Relaxed structures: RhCu

Films of RhCu with (11-20) faces were cut to different thicknesses. Each has the bulk's composition, and bare surfaces. The in-plane lattice was held at the bulk's, and all atoms relaxed.

RhCu (P-6m2), spin-polarized, relaxed in PBE (Quantum ESPRESSO):
{"group": "P-6m2", "cell": {"a": 2.669, "c": 4.314}, "sites": [["Cu", "1a", 0, 0, 0], ["Rh", "1d", "1/3", "2/3", 0.5]]}

The (11-20) surface of RhCu (P-6m2), 4.0 Å film, spin-polarized, relaxed in PBE (Quantum ESPRESSO):
6
Lattice="4.3126 0 0 0 4.6216 0 0 0 15.6678" pbc="T T F"
Cu 0 0.691 6.618
Rh 2.156 3.935 6.599
Rh 2.156 1.621 7.834
Cu 0 2.991 7.834
Cu 0 0.691 9.05
Rh 2.156 3.935 9.069

The (11-20) surface of RhCu (P-6m2), 5.3 Å film, spin-polarized, relaxed in PBE (Quantum ESPRESSO):
8
Lattice="4.3126 0 0 0 4.6216 0 0 0 17.0018" pbc="T T F"
Rh 2.156 3.917 6.56
Cu 0 0.703 6.716
Cu 0 3.027 7.741
Rh 2.156 1.597 7.835
Rh 2.156 3.908 9.167
Cu 0 0.716 9.26
Cu 0 3.014 10.286
Rh 2.156 1.606 10.442

The (11-20) surface of RhCu (P-6m2), 6.7 Å film, spin-polarized, relaxed in PBE (Quantum ESPRESSO):
10
Lattice="4.3126 0 0 0 4.6216 0 0 0 18.3357" pbc="T T F"
Rh 2.156 3.919 6.59
Cu 0 0.696 6.668
Rh 2.156 1.587 7.784
Cu 0 3.035 7.818
Cu 0 0.779 9.168
Rh 2.156 3.857 9.168
Cu 0 3.035 10.518
Rh 2.156 1.587 10.552
Cu 0 0.696 11.668
Rh 2.156 3.919 11.746

The (11-20) surface of RhCu (P-6m2), 8.0 Å film, spin-polarized, relaxed in PBE (Quantum ESPRESSO):
12
Lattice="4.3126 0 0 0 4.6216 0 0 0 19.6696" pbc="T T F"
Rh 2.156 3.901 6.564
Cu 0 0.659 6.761
Rh 2.156 1.595 7.846
Cu 0 3.006 7.787
Rh 2.156 3.903 9.115
Cu 0 0.801 9.273
Cu 0 3.112 10.396
Rh 2.156 1.592 10.555
Rh 2.156 3.906 11.824
Cu 0 0.695 11.883
Cu 0 2.97 12.909
Rh 2.156 1.59 13.105
